Relaxed structures: MgSe2

In MgSe2, every Mg atom was replaced by Sr or Ba. Each began in the structure of MgSe2, and the atoms and the lattice relaxed within its symmetry.

MgSe2 (C2/m), relaxed in PBEsol (VASP):
{"group": "C2/m", "cell": {"a": 6.749, "b": 4.42, "c": 5.343, "beta": 114.37}, "sites": [["Mg", "2a", 0, 0, 0], ["Se", "4i", 0.0565, 0.5, 0.7457]]}

MgSe2 (C2/m), relaxed in LDA (GPAW):
{"group": "C2/m", "cell": {"a": 6.646, "b": 4.381, "c": 5.292, "beta": 114.3}, "sites": [["Mg", "2a", 0, 0, 0], ["Se", "4i", 0.0553, 0.5, 0.7463]]}

MgSe2 (C2/m), relaxed in optPBE-vdW (VASP) (doubtful: it relaxed to a cell whose proportions differ from the given one's by over 8%):
{"group": "C2/m", "cell": {"a": 7.129, "b": 4.3, "c": 5.537, "beta": 115.65}, "sites": [["Mg", "2a", 0, 0, 0], ["Se", "4i", 0.0713, 0.5, 0.7436]]}
